Relaxed structures: Al2AsSb

Biaxial strain was applied to Al2AsSb in the (001) plane. Positive strain is tensile. Indices refer to the conventional cell of the ordered crystal (P-4m2). The atoms and the rest of the lattice relaxed, so that the only stress is the imposed one.

Al2AsSb (P-4m2), relaxed in r2SCAN (VASP):
{"group": "P-4m2", "cell": {"a": 4.192, "c": 5.936}, "sites": [["Al", "2g", 0, 0.5, 0.2693], ["As", "1c", 0.5, 0.5, 0.5], ["Sb", "1a", 0, 0, 0]]}

Al2AsSb (P-4m2), relaxed in rSCAN (VASP):
{"group": "P-4m2", "cell": {"a": 4.191, "c": 5.934}, "sites": [["Al", "2g", 0, 0.5, 0.2693], ["As", "1c", 0.5, 0.5, 0.5], ["Sb", "1a", 0, 0, 0]]}

Al2AsSb (P-4m2), relaxed in SCAN+rVV10 (VASP):
{"group": "P-4m2", "cell": {"a": 4.18, "c": 5.918}, "sites": [["Al", "2g", 0, 0.5, 0.2695], ["As", "1c", 0.5, 0.5, 0.5], ["Sb", "1a", 0, 0, 0]]}

Al2AsSb (P-4m2), relaxed in r2SCANh (VASP):
{"group": "P-4m2", "cell": {"a": 4.179, "c": 5.926}, "sites": [["Al", "2g", 0, 0.5, 0.2693], ["As", "1c", 0.5, 0.5, 0.5], ["Sb", "1a", 0, 0, 0]]}

Al2AsSb (P-4m2), relaxed in HSE06 (VASP):
{"group": "P-4m2", "cell": {"a": 4.186, "c": 5.93}, "sites": [["Al", "2g", 0, 0.5, 0.2689], ["As", "1c", 0.5, 0.5, 0.5], ["Sb", "1a", 0, 0, 0]]}

Al2AsSb (P-4m2), -2.4% biaxial strain in the (001) plane, relaxed in r2SCAN (VASP):
{"group": "P-4m2", "cell": {"a": 4.091, "c": 6.067}, "sites": [["Al", "2g", 0, 0.5, 0.2692], ["As", "1c", 0.5, 0.5, 0.5], ["Sb", "1a", 0, 0, 0]]}

Al2AsSb (P-4m2), -2.4% biaxial strain in the (001) plane, relaxed in PBEsol (VASP):
{"group": "P-4m2", "cell": {"a": 4.089, "c": 6.066}, "sites": [["Al", "2g", 0, 0.5, 0.2691], ["As", "1c", 0.5, 0.5, 0.5], ["Sb", "1a", 0, 0, 0]]}

Al2AsSb (P-4m2), -2.4% biaxial strain in the (001) plane, relaxed in rSCAN (VASP):
{"group": "P-4m2", "cell": {"a": 4.091, "c": 6.065}, "sites": [["Al", "2g", 0, 0.5, 0.2692], ["As", "1c", 0.5, 0.5, 0.5], ["Sb", "1a", 0, 0, 0]]}

Al2AsSb (P-4m2), -2.4% biaxial strain in the (001) plane, relaxed in SCAN+rVV10 (VASP):
{"group": "P-4m2", "cell": {"a": 4.08, "c": 6.054}, "sites": [["Al", "2g", 0, 0.5, 0.2693], ["As", "1c", 0.5, 0.5, 0.5], ["Sb", "1a", 0, 0, 0]]}

Al2AsSb (P-4m2), -2.4% biaxial strain in the (001) plane, relaxed in r2SCANh (VASP):
{"group": "P-4m2", "cell": {"a": 4.079, "c": 6.057}, "sites": [["Al", "2g", 0, 0.5, 0.2691], ["As", "1c", 0.5, 0.5, 0.5], ["Sb", "1a", 0, 0, 0]]}

Al2AsSb (P-4m2), -2.4% biaxial strain in the (001) plane, relaxed in HSE06 (VASP):
{"group": "P-4m2", "cell": {"a": 4.086, "c": 6.059}, "sites": [["Al", "2g", 0, 0.5, 0.2688], ["As", "1c", 0.5, 0.5, 0.5], ["Sb", "1a", 0, 0, 0]]}

Al2AsSb (P-4m2), -1.2% biaxial strain in the (001) plane, relaxed in r2SCAN (VASP):
{"group": "P-4m2", "cell": {"a": 4.142, "c": 6.002}, "sites": [["Al", "2g", 0, 0.5, 0.2693], ["As", "1c", 0.5, 0.5, 0.5], ["Sb", "1a", 0, 0, 0]]}

Al2AsSb (P-4m2), -1.2% biaxial strain in the (001) plane, relaxed in PBEsol (VASP):
{"group": "P-4m2", "cell": {"a": 4.139, "c": 5.997}, "sites": [["Al", "2g", 0, 0.5, 0.2692], ["As", "1c", 0.5, 0.5, 0.5], ["Sb", "1a", 0, 0, 0]]}

Al2AsSb (P-4m2), -1.2% biaxial strain in the (001) plane, relaxed in rSCAN (VASP):
{"group": "P-4m2", "cell": {"a": 4.141, "c": 6.0}, "sites": [["Al", "2g", 0, 0.5, 0.2692], ["As", "1c", 0.5, 0.5, 0.5], ["Sb", "1a", 0, 0, 0]]}

Al2AsSb (P-4m2), -1.2% biaxial strain in the (001) plane, relaxed in SCAN+rVV10 (VASP):
{"group": "P-4m2", "cell": {"a": 4.13, "c": 5.986}, "sites": [["Al", "2g", 0, 0.5, 0.2695], ["As", "1c", 0.5, 0.5, 0.5], ["Sb", "1a", 0, 0, 0]]}

Al2AsSb (P-4m2), -1.2% biaxial strain in the (001) plane, relaxed in r2SCANh (VASP):
{"group": "P-4m2", "cell": {"a": 4.129, "c": 5.992}, "sites": [["Al", "2g", 0, 0.5, 0.2692], ["As", "1c", 0.5, 0.5, 0.5], ["Sb", "1a", 0, 0, 0]]}

Al2AsSb (P-4m2), -1.2% biaxial strain in the (001) plane, relaxed in HSE06 (VASP):
{"group": "P-4m2", "cell": {"a": 4.136, "c": 5.996}, "sites": [["Al", "2g", 0, 0.5, 0.2689], ["As", "1c", 0.5, 0.5, 0.5], ["Sb", "1a", 0, 0, 0]]}

Al2AsSb (P-4m2), +1.2% biaxial strain in the (001) plane, relaxed in r2SCAN (VASP):
{"group": "P-4m2", "cell": {"a": 4.242, "c": 5.868}, "sites": [["Al", "2g", 0, 0.5, 0.2694], ["As", "1c", 0.5, 0.5, 0.5], ["Sb", "1a", 0, 0, 0]]}

Al2AsSb (P-4m2), +1.2% biaxial strain in the (001) plane, relaxed in PBEsol (VASP):
{"group": "P-4m2", "cell": {"a": 4.24, "c": 5.853}, "sites": [["Al", "2g", 0, 0.5, 0.2694], ["As", "1c", 0.5, 0.5, 0.5], ["Sb", "1a", 0, 0, 0]]}

Al2AsSb (P-4m2), +1.2% biaxial strain in the (001) plane, relaxed in rSCAN (VASP):
{"group": "P-4m2", "cell": {"a": 4.242, "c": 5.867}, "sites": [["Al", "2g", 0, 0.5, 0.2693], ["As", "1c", 0.5, 0.5, 0.5], ["Sb", "1a", 0, 0, 0]]}

Al2AsSb (P-4m2), +1.2% biaxial strain in the (001) plane, relaxed in SCAN+rVV10 (VASP):
{"group": "P-4m2", "cell": {"a": 4.23, "c": 5.849}, "sites": [["Al", "2g", 0, 0.5, 0.2693], ["As", "1c", 0.5, 0.5, 0.5], ["Sb", "1a", 0, 0, 0]]}

Al2AsSb (P-4m2), +1.2% biaxial strain in the (001) plane, relaxed in r2SCANh (VASP):
{"group": "P-4m2", "cell": {"a": 4.229, "c": 5.858}, "sites": [["Al", "2g", 0, 0.5, 0.2693], ["As", "1c", 0.5, 0.5, 0.5], ["Sb", "1a", 0, 0, 0]]}

Al2AsSb (P-4m2), +1.2% biaxial strain in the (001) plane, relaxed in HSE06 (VASP):
{"group": "P-4m2", "cell": {"a": 4.237, "c": 5.865}, "sites": [["Al", "2g", 0, 0.5, 0.269], ["As", "1c", 0.5, 0.5, 0.5], ["Sb", "1a", 0, 0, 0]]}

Al2AsSb (P-4m2), +2.4% biaxial strain in the (001) plane, relaxed in r2SCAN (VASP):
{"group": "P-4m2", "cell": {"a": 4.293, "c": 5.798}, "sites": [["Al", "2g", 0, 0.5, 0.2695], ["As", "1c", 0.5, 0.5, 0.5], ["Sb", "1a", 0, 0, 0]]}

Al2AsSb (P-4m2), +2.4% biaxial strain in the (001) plane, relaxed in PBEsol (VASP):
{"group": "P-4m2", "cell": {"a": 4.29, "c": 5.778}, "sites": [["Al", "2g", 0, 0.5, 0.2696], ["As", "1c", 0.5, 0.5, 0.5], ["Sb", "1a", 0, 0, 0]]}

Al2AsSb (P-4m2), +2.4% biaxial strain in the (001) plane, relaxed in rSCAN (VASP):
{"group": "P-4m2", "cell": {"a": 4.292, "c": 5.798}, "sites": [["Al", "2g", 0, 0.5, 0.2694], ["As", "1c", 0.5, 0.5, 0.5], ["Sb", "1a", 0, 0, 0]]}

Al2AsSb (P-4m2), +2.4% biaxial strain in the (001) plane, relaxed in SCAN+rVV10 (VASP):
{"group": "P-4m2", "cell": {"a": 4.28, "c": 5.778}, "sites": [["Al", "2g", 0, 0.5, 0.2694], ["As", "1c", 0.5, 0.5, 0.5], ["Sb", "1a", 0, 0, 0]]}

Al2AsSb (P-4m2), +2.4% biaxial strain in the (001) plane, relaxed in r2SCANh (VASP):
{"group": "P-4m2", "cell": {"a": 4.279, "c": 5.789}, "sites": [["Al", "2g", 0, 0.5, 0.2694], ["As", "1c", 0.5, 0.5, 0.5], ["Sb", "1a", 0, 0, 0]]}

Al2AsSb (P-4m2), +2.4% biaxial strain in the (001) plane, relaxed in HSE06 (VASP):
{"group": "P-4m2", "cell": {"a": 4.287, "c": 5.794}, "sites": [["Al", "2g", 0, 0.5, 0.2691], ["As", "1c", 0.5, 0.5, 0.5], ["Sb", "1a", 0, 0, 0]]}

Al2AsSb (P-4m2), +2.4% biaxial strain in the (001) plane, other dimensions held, relaxed in r2SCAN (VASP):
{"group": "P-4m2", "cell": {"a": 4.293, "c": 5.936}, "sites": [["Al", "2g", 0, 0.5, 0.2688], ["As", "1c", 0.5, 0.5, 0.5], ["Sb", "1a", 0, 0, 0]]}

Al2AsSb (P-4m2), +2.4% biaxial strain in the (001) plane, other dimensions held, relaxed in PBEsol (VASP):
{"group": "P-4m2", "cell": {"a": 4.29, "c": 5.926}, "sites": [["Al", "2g", 0, 0.5, 0.2689], ["As", "1c", 0.5, 0.5, 0.5], ["Sb", "1a", 0, 0, 0]]}

Al2AsSb (P-4m2), +2.4% biaxial strain in the (001) plane, other dimensions held, relaxed in rSCAN (VASP):
{"group": "P-4m2", "cell": {"a": 4.292, "c": 5.934}, "sites": [["Al", "2g", 0, 0.5, 0.2687], ["As", "1c", 0.5, 0.5, 0.5], ["Sb", "1a", 0, 0, 0]]}

Al2AsSb (P-4m2), +2.4% biaxial strain in the (001) plane, other dimensions held, relaxed in SCAN+rVV10 (VASP):
{"group": "P-4m2", "cell": {"a": 4.28, "c": 5.918}, "sites": [["Al", "2g", 0, 0.5, 0.269], ["As", "1c", 0.5, 0.5, 0.5], ["Sb", "1a", 0, 0, 0]]}

Al2AsSb (P-4m2), +2.4% biaxial strain in the (001) plane, other dimensions held, relaxed in r2SCANh (VASP):
{"group": "P-4m2", "cell": {"a": 4.279, "c": 5.926}, "sites": [["Al", "2g", 0, 0.5, 0.2687], ["As", "1c", 0.5, 0.5, 0.5], ["Sb", "1a", 0, 0, 0]]}

Al2AsSb (P-4m2), +2.4% biaxial strain in the (001) plane, other dimensions held, relaxed in HSE06 (VASP):
{"group": "P-4m2", "cell": {"a": 4.287, "c": 5.93}, "sites": [["Al", "2g", 0, 0.5, 0.2684], ["As", "1c", 0.5, 0.5, 0.5], ["Sb", "1a", 0, 0, 0]]}
